Relaxed structures: MgBi2O6

In MgBi2O6, one Bi atom in 8 was replaced by Ti, As or Hf. All runs used one cell of 36 atoms, in which the atoms and the lattice relaxed.

MgBi2O6 (P42/mnm), relaxed in r2SCAN+SOC:
{"group": "P4_2/mnm", "cell": {"a": 4.842, "c": 9.759}, "sites": [["Bi", "4e", 0, 0, 0.333], ["Mg", "2a", 0, 0, 0], ["O", "4g", 0.1965, 0.1965, 0.5], ["O", "8j", 0.1925, 0.1925, 0.1655]]}

MgBi2O6 (P42/mnm), relaxed in B3LYP+SOC:
{"group": "P4_2/mnm", "cell": {"a": 4.886, "c": 9.776}, "sites": [["Bi", "4e", 0, 0, 0.3325], ["Mg", "2a", 0, 0, 0], ["O", "4g", 0.1948, 0.1948, 0.5], ["O", "8j", 0.1928, 0.1928, 0.1661]]}

Ti substituting for Bi in MgBi2O6 (P42/mnm), 1 in 8, relaxed in r2SCAN:
36
Lattice="4.8251 4.8251 0 4.8252 -4.8252 0 -0.0001 4.8251 -9.655" pbc="T T T"
Mg 4.825 0 -9.572
O 6.286 1.461 -9.627
O 3.363 3.363 -9.642
O 8.189 3.364 -9.627
O 6.287 6.287 -9.642
O 5.753 3.897 -8.058
O 3.897 5.753 -8.058
Bi 2.413 2.413 -8.016
Bi 7.238 2.412 -7.988
O 3.907 0.918 -7.92
O 0.918 3.907 -7.92
Ti 4.825 0 -6.512
O 6.247 1.422 -6.427
O 3.351 3.351 -6.407
O 8.229 3.403 -6.427
Bi 4.825 4.825 -6.439
O 6.299 6.299 -6.407
O 5.742 -0.917 -4.959
O 3.908 0.917 -4.959
Mg 7.238 2.412 -4.859
Mg 2.413 2.413 -4.837
O 5.779 3.871 -4.826
O 3.871 5.779 -4.826
O 3.338 -1.488 -3.251
Bi 4.825 0 -3.313
O 6.313 1.487 -3.251
O 1.482 1.482 -3.239
O 3.343 3.343 -3.239
Bi 4.825 4.825 -3.197
O 5.753 -0.928 -1.64
O 3.898 0.927 -1.64
O 8.722 0.928 -1.567
Bi 2.413 2.413 -1.599
Bi 7.238 2.412 -1.615
O 5.753 3.897 -1.567
Mg 4.825 0 -0.03

Ti substituting for Bi in MgBi2O6 (P42/mnm), 1 in 8, relaxed in PBEsol:
36
Lattice="4.8312 4.8312 0 4.8328 -4.8328 0 -0.0008 4.832 -9.6818" pbc="T T T"
O 3.37 3.37 -9.669
O 6.293 6.293 -9.669
Mg 4.832 -0.001 -9.593
O 6.292 1.46 -9.649
O 8.203 3.37 -9.649
O 5.757 3.906 -8.086
O 3.906 5.757 -8.086
Bi 2.416 2.416 -8.04
Bi 7.248 2.415 -8.004
O 3.916 0.915 -7.934
O 0.915 3.916 -7.934
Ti 4.832 -0.001 -6.537
Bi 4.831 4.831 -6.456
O 6.252 1.42 -6.439
O 3.352 3.352 -6.419
O 8.243 3.41 -6.439
O 6.31 6.31 -6.419
O 5.749 -0.918 -4.985
O 3.914 0.917 -4.985
Mg 7.248 2.415 -4.879
Mg 2.416 2.416 -4.849
O 5.789 3.874 -4.839
O 3.874 5.789 -4.839
O 3.339 -1.494 -3.268
Bi 4.832 -0.001 -3.33
O 1.487 1.487 -3.252
O 6.325 1.492 -3.268
O 3.344 3.344 -3.252
Bi 4.831 4.831 -3.204
O 5.757 -0.926 -1.642
O 3.907 0.925 -1.642
O 8.738 0.925 -1.563
Bi 2.416 2.416 -1.599
Bi 7.248 2.415 -1.62
O 5.757 3.905 -1.563
Mg 4.832 -0.001 -0.033

Ti substituting for Bi in MgBi2O6 (P42/mnm), 1 in 8, relaxed in r2SCAN+SOC:
36
Lattice="4.8245 4.8245 0 4.8243 -4.8243 0 0.0001 4.8244 -9.6534" pbc="T T T"
Mg 4.824 0 -9.571
O 6.285 1.461 -9.624
O 3.362 3.362 -9.641
O 8.188 3.364 -9.624
O 6.286 6.286 -9.641
O 5.751 3.897 -8.058
O 3.897 5.751 -8.058
Bi 2.412 2.412 -8.016
Bi 7.237 2.412 -7.985
O 3.907 0.918 -7.919
O 0.918 3.907 -7.919
Ti 4.824 0 -6.512
O 6.246 1.422 -6.426
O 3.35 3.35 -6.405
O 8.227 3.403 -6.426
Bi 4.824 4.824 -6.438
O 6.299 6.299 -6.405
O 5.741 -0.916 -4.957
O 3.908 0.917 -4.957
Mg 7.237 2.412 -4.859
Mg 2.412 2.412 -4.835
O 5.778 3.871 -4.825
O 3.871 5.778 -4.825
O 3.337 -1.488 -3.252
Bi 4.824 0 -3.313
O 6.312 1.488 -3.252
O 1.482 1.482 -3.239
O 3.342 3.342 -3.239
Bi 4.824 4.824 -3.196
O 5.751 -0.927 -1.638
O 3.897 0.927 -1.638
O 8.721 0.928 -1.565
Bi 2.412 2.412 -1.597
Bi 7.237 2.412 -1.615
O 5.752 3.897 -1.565
Mg 4.824 0 -0.03

Ti substituting for Bi in MgBi2O6 (P42/mnm), 1 in 8, relaxed in HSE06:
36
Lattice="4.8116 4.8116 0 4.8121 -4.8121 0 -0.0002 4.8119 -9.5905" pbc="T T T"
O 6.278 1.466 -9.567
O 3.343 3.343 -9.576
O 8.157 3.345 -9.567
O 6.28 6.28 -9.576
Mg 4.812 0 -9.514
Bi 2.406 2.406 -7.961
O 5.742 3.881 -7.988
O 3.881 5.742 -7.988
O 3.892 0.92 -7.861
Bi 7.218 2.406 -7.942
O 0.92 3.892 -7.861
Ti 4.812 0 -6.472
O 6.229 1.417 -6.402
O 3.345 3.345 -6.377
O 8.206 3.394 -6.402
Bi 4.812 4.812 -6.395
O 6.278 6.278 -6.377
O 5.717 -0.906 -4.915
O 3.907 0.905 -4.915
Mg 2.406 2.406 -4.805
Mg 7.218 2.406 -4.82
O 5.753 3.87 -4.793
O 3.87 5.753 -4.793
Bi 4.812 0 -3.279
O 3.334 -1.478 -3.213
O 1.473 1.473 -3.205
O 6.29 1.478 -3.213
O 3.338 3.338 -3.205
Bi 4.812 4.812 -3.175
O 5.742 -0.93 -1.639
O 3.882 0.93 -1.639
O 8.693 0.93 -1.573
Bi 2.406 2.406 -1.593
Bi 7.218 2.406 -1.605
O 5.742 3.881 -1.573
Mg 4.812 0 -0.028

As substituting for Bi in MgBi2O6 (P42/mnm), 1 in 8, relaxed in r2SCAN:
36
Lattice="4.7912 4.7912 0 4.8075 -4.8075 0 -0.0081 4.7994 -9.6145" pbc="T T T"
O 6.248 1.44 -9.593
O 3.336 3.336 -9.57
O 8.142 3.335 -9.593
O 6.247 6.247 -9.57
Mg 4.799 -0.008 -9.505
O 5.717 3.866 -8.028
O 3.866 5.717 -8.028
Bi 2.396 2.396 -7.942
Bi 7.195 2.387 -7.948
O 3.933 0.859 -7.815
O 0.858 3.933 -7.815
As 4.799 -0.008 -6.441
O 6.172 1.365 -6.388
O 3.33 3.33 -6.366
O 8.218 3.41 -6.388
Bi 4.791 4.791 -6.411
O 6.252 6.252 -6.366
O 5.684 -0.893 -5.052
O 3.914 0.877 -5.052
Mg 2.396 2.396 -4.835
Mg 7.195 2.387 -4.84
O 5.745 3.838 -4.804
O 3.838 5.745 -4.804
Bi 4.799 -0.008 -3.329
O 3.324 -1.483 -3.243
O 1.479 1.479 -3.246
O 6.274 1.467 -3.243
O 3.313 3.313 -3.246
Bi 4.791 4.791 -3.189
O 5.72 -0.928 -1.657
O 3.879 0.912 -1.657
O 8.673 0.91 -1.551
Bi 2.396 2.396 -1.593
Bi 7.195 2.387 -1.599
O 5.717 3.865 -1.551
Mg 4.799 -0.008 -0.034

As substituting for Bi in MgBi2O6 (P42/mnm), 1 in 8, relaxed in PBEsol:
36
Lattice="4.8004 4.8004 0 4.8167 -4.8167 0 -0.0082 4.8085 -9.6609" pbc="T T T"
Mg 4.809 -0.008 -9.553
O 6.258 1.441 -9.638
O 3.345 3.344 -9.617
O 8.16 3.343 -9.638
O 6.256 6.256 -9.617
O 5.724 3.877 -8.071
O 3.877 5.724 -8.071
Bi 2.4 2.4 -7.983
Bi 7.209 2.392 -7.99
O 3.943 0.857 -7.859
O 0.857 3.943 -7.859
As 4.809 -0.008 -6.469
O 6.185 1.369 -6.413
O 3.334 3.334 -6.391
O 8.232 3.415 -6.413
Bi 4.8 4.8 -6.44
O 6.267 6.267 -6.391
O 5.698 -0.898 -5.077
O 3.919 0.881 -5.077
Mg 2.4 2.4 -4.856
Mg 7.209 2.392 -4.866
O 5.758 3.843 -4.827
O 3.843 5.758 -4.827
O 3.327 -1.489 -3.265
Bi 4.809 -0.008 -3.344
O 1.485 1.485 -3.266
O 6.29 1.473 -3.265
O 3.316 3.316 -3.266
Bi 4.8 4.8 -3.205
O 5.727 -0.927 -1.659
O 3.89 0.911 -1.659
O 8.693 0.908 -1.553
Bi 2.4 2.4 -1.6
Bi 7.209 2.392 -1.605
O 5.724 3.876 -1.553
Mg 4.809 -0.008 -0.034

As substituting for Bi in MgBi2O6 (P42/mnm), 1 in 8, relaxed in r2SCAN+SOC:
36
Lattice="4.7907 4.7907 0 4.8068 -4.8068 0 -0.008 4.7987 -9.6135" pbc="T T T"
O 6.247 1.44 -9.591
O 3.335 3.335 -9.569
O 8.141 3.334 -9.591
O 6.246 6.246 -9.569
Mg 4.799 -0.008 -9.504
O 5.716 3.866 -8.028
O 3.866 5.716 -8.028
Bi 2.395 2.395 -7.942
Bi 7.194 2.387 -7.946
O 3.933 0.858 -7.815
O 0.858 3.933 -7.815
As 4.799 -0.008 -6.44
O 6.171 1.364 -6.386
O 3.329 3.329 -6.365
O 8.217 3.41 -6.386
Bi 4.791 4.791 -6.41
O 6.252 6.252 -6.365
O 5.683 -0.893 -5.052
O 3.914 0.877 -5.052
Mg 2.395 2.395 -4.834
Mg 7.194 2.387 -4.841
O 5.744 3.837 -4.804
O 3.837 5.744 -4.804
Bi 4.799 -0.008 -3.329
O 3.324 -1.483 -3.244
O 1.479 1.479 -3.247
O 6.274 1.467 -3.244
O 3.312 3.312 -3.247
Bi 4.791 4.791 -3.189
O 5.719 -0.928 -1.655
O 3.879 0.912 -1.655
Bi 2.395 2.395 -1.592
Bi 7.194 2.387 -1.599
O 8.672 0.909 -1.549
O 5.716 3.865 -1.549
Mg 4.799 -0.008 -0.034

As substituting for Bi in MgBi2O6 (P42/mnm), 1 in 8, relaxed in HSE06:
36
Lattice="4.7792 4.7792 0 4.7956 -4.7956 0 -0.0082 4.7874 -9.5416" pbc="T T T"
O 6.242 1.446 -9.522
O 3.318 3.318 -9.497
O 8.112 3.317 -9.522
O 6.241 6.241 -9.497
Mg 4.787 -0.008 -9.433
O 5.707 3.851 -7.954
O 3.851 5.707 -7.954
Bi 2.39 2.39 -7.881
Bi 7.177 2.381 -7.886
O 3.918 0.861 -7.75
O 0.861 3.918 -7.75
As 4.787 -0.008 -6.394
O 6.158 1.362 -6.355
O 8.196 3.401 -6.355
Bi 4.779 4.779 -6.363
O 3.325 3.325 -6.331
O 6.233 6.233 -6.331
O 5.662 -0.882 -5.007
O 3.913 0.866 -5.007
Mg 2.39 2.39 -4.798
Mg 7.177 2.381 -4.8
O 5.721 3.838 -4.765
O 3.838 5.721 -4.765
Bi 4.787 -0.008 -3.301
O 3.321 -1.474 -3.204
O 1.47 1.47 -3.208
O 6.253 1.458 -3.204
O 3.31 3.31 -3.208
Bi 4.779 4.779 -3.161
O 5.71 -0.931 -1.659
O 3.864 0.915 -1.659
O 8.646 0.913 -1.552
Bi 2.39 2.39 -1.584
Bi 7.177 2.381 -1.589
O 5.708 3.85 -1.552
Mg 4.787 -0.008 -0.034

As substituting for Bi in MgBi2O6 (P42/mnm), 1 in 8, relaxed in B3LYP+SOC:
36
Lattice="4.8335 4.8335 0 4.8516 -4.8516 0 -0.0091 4.8425 -9.6275" pbc="T T T"
O 6.311 1.459 -9.608
O 3.358 3.358 -9.583
O 8.208 3.356 -9.608
O 6.309 6.309 -9.583
Mg 4.843 -0.009 -9.518
Bi 7.259 2.408 -7.954
O 5.768 3.899 -8.035
O 3.899 5.768 -8.035
Bi 2.417 2.417 -7.949
O 3.97 0.864 -7.825
O 0.864 3.97 -7.825
As 4.843 -0.009 -6.455
O 6.235 1.383 -6.403
O 3.359 3.359 -6.379
O 8.284 3.432 -6.403
Bi 4.833 4.833 -6.425
O 6.308 6.308 -6.379
O 5.727 -0.893 -5.054
O 3.958 0.875 -5.054
Mg 2.417 2.417 -4.841
Mg 7.259 2.408 -4.843
O 5.787 3.88 -4.81
O 3.88 5.787 -4.81
Bi 4.843 -0.009 -3.328
O 3.356 -1.496 -3.241
O 1.49 1.49 -3.245
O 6.329 1.478 -3.241
O 3.343 3.343 -3.245
Bi 4.833 4.833 -3.189
O 5.773 -0.939 -1.664
O 3.912 0.921 -1.664
O 8.748 0.919 -1.558
Bi 2.417 2.417 -1.6
Bi 7.259 2.408 -1.606
O 5.77 3.897 -1.558
Mg 4.843 -0.009 -0.034

Hf substituting for Bi in MgBi2O6 (P42/mnm), 1 in 8, relaxed in r2SCAN (doubtful):
36
Lattice="4.8534 4.8534 0 4.8385 -4.8385 0 0.0075 4.8459 -9.729" pbc="T T T"
Mg 4.846 0.007 -9.693
O 6.319 1.481 -9.71
O 8.226 3.387 -9.71
O 3.898 0.955 -8.083
Bi 2.427 2.427 -8.114
Bi 7.273 2.434 -8.068
O 0.955 3.898 -8.083
O 5.782 3.925 -8.121
O 3.925 5.782 -8.121
Hf 4.846 0.007 -6.518
O 6.318 1.48 -6.491
O 3.366 3.366 -6.47
O 8.227 3.389 -6.491
Bi 4.853 4.853 -6.492
O 6.341 6.341 -6.47
O 5.79 -0.937 -4.878
O 3.902 0.952 -4.878
Mg 2.427 2.427 -4.854
Mg 7.273 2.434 -4.898
O 5.805 3.901 -4.864
O 3.901 5.805 -4.864
O 3.351 -1.488 -3.267
Bi 4.846 0.007 -3.273
O 6.341 1.503 -3.267
O 1.488 1.488 -3.243
O 3.366 3.366 -3.243
Bi 4.853 4.853 -3.23
O 5.778 -0.924 -1.619
O 3.914 0.939 -1.619
O 8.762 0.945 -1.601
Bi 2.427 2.427 -1.61
Bi 7.273 2.434 -1.635
O 5.784 3.923 -1.601
O 3.376 -1.462 -0.016
Mg 4.846 0.007 -0.012
O 6.316 1.477 -0.016

Hf substituting for Bi in MgBi2O6 (P42/mnm), 1 in 8, relaxed in PBEsol:
36
Lattice="4.8594 4.8594 0 4.8448 -4.8448 0 0.0073 4.8521 -9.7576" pbc="T T T"
Mg 4.852 0.007 -9.714
O 6.325 1.48 -9.736
O 8.239 3.394 -9.736
O 5.786 3.933 -8.15
O 3.933 5.786 -8.15
O 3.907 0.952 -8.1
Bi 2.43 2.43 -8.139
Bi 7.282 2.437 -8.087
O 0.952 3.907 -8.1
Hf 4.852 0.007 -6.539
O 6.324 1.479 -6.505
O 3.367 3.367 -6.485
O 8.239 3.395 -6.505
Bi 4.859 4.859 -6.51
O 6.352 6.352 -6.485
O 5.797 -0.937 -4.903
O 3.908 0.952 -4.903
Mg 2.43 2.43 -4.868
Mg 7.282 2.437 -4.918
O 5.815 3.904 -4.878
O 3.904 5.815 -4.878
O 3.351 -1.494 -3.285
Bi 4.852 0.007 -3.29
O 1.493 1.493 -3.257
O 6.353 1.508 -3.285
O 3.367 3.367 -3.257
Bi 4.859 4.859 -3.238
O 5.782 -0.922 -1.621
O 3.923 0.937 -1.621
O 8.776 0.943 -1.597
Bi 2.43 2.43 -1.612
Bi 7.282 2.437 -1.64
O 5.787 3.931 -1.597
O 3.383 -1.462 -0.017
Mg 4.852 0.007 -0.014
O 6.321 1.476 -0.017

Hf substituting for Bi in MgBi2O6 (P42/mnm), 1 in 8, relaxed in r2SCAN+SOC:
36
Lattice="4.8527 4.8527 0 4.8374 -4.8374 0 0.0076 4.845 -9.7269" pbc="T T T"
Mg 4.845 0.008 -9.69
O 6.318 1.481 -9.708
O 8.225 3.387 -9.708
O 3.898 0.955 -8.081
Bi 2.426 2.426 -8.113
Bi 7.271 2.434 -8.065
O 0.955 3.898 -8.081
O 5.781 3.925 -8.12
O 3.925 5.781 -8.12
Hf 4.845 0.008 -6.517
O 6.317 1.48 -6.489
O 3.365 3.365 -6.468
O 8.226 3.388 -6.489
Bi 4.853 4.853 -6.49
O 6.341 6.341 -6.468
O 5.789 -0.936 -4.878
O 3.901 0.951 -4.878
Mg 2.426 2.426 -4.852
Mg 7.271 2.434 -4.898
O 5.805 3.901 -4.863
O 3.901 5.805 -4.863
O 3.349 -1.488 -3.268
Bi 4.845 0.008 -3.273
O 6.341 1.503 -3.268
O 1.488 1.488 -3.243
O 3.365 3.365 -3.243
Bi 4.853 4.853 -3.229
O 5.776 -0.924 -1.618
O 3.914 0.939 -1.618
O 8.761 0.945 -1.599
Bi 2.426 2.426 -1.609
Bi 7.271 2.434 -1.635
O 5.782 3.923 -1.599
O 3.376 -1.462 -0.017
Mg 4.845 0.008 -0.013
O 6.314 1.477 -0.017

Hf substituting for Bi in MgBi2O6 (P42/mnm), 1 in 8, relaxed in HSE06:
36
Lattice="4.8406 4.8406 0 4.8281 -4.8281 0 0.0063 4.8343 -9.6689" pbc="T T T"
O 6.314 1.486 -9.655
O 8.195 3.367 -9.655
Mg 4.834 0.006 -9.645
Bi 2.42 2.42 -8.069
O 3.881 0.96 -8.031
Bi 7.255 2.427 -8.032
O 0.96 3.881 -8.031
O 5.772 3.909 -8.05
O 3.909 5.772 -8.05
Hf 4.834 0.006 -6.48
O 6.305 1.477 -6.465
O 8.204 3.376 -6.465
Bi 4.841 4.841 -6.45
O 3.359 3.359 -6.445
O 6.322 6.322 -6.445
Mg 7.255 2.427 -4.859
O 5.769 -0.928 -4.832
O 3.9 0.941 -4.832
Mg 2.42 2.42 -4.823
O 5.78 3.901 -4.836
O 3.901 5.78 -4.836
O 3.349 -1.479 -3.232
Bi 4.834 0.006 -3.231
O 1.479 1.479 -3.213
O 6.32 1.492 -3.232
O 3.361 3.361 -3.213
Bi 4.841 4.841 -3.208
O 5.77 -0.93 -1.617
O 3.899 0.942 -1.617
O 8.735 0.946 -1.611
Bi 2.42 2.42 -1.608
Bi 7.255 2.427 -1.626
O 5.774 3.907 -1.611
O 3.358 -1.47 -0.016
Mg 4.834 0.006 -0.009
O 6.31 1.482 -0.016
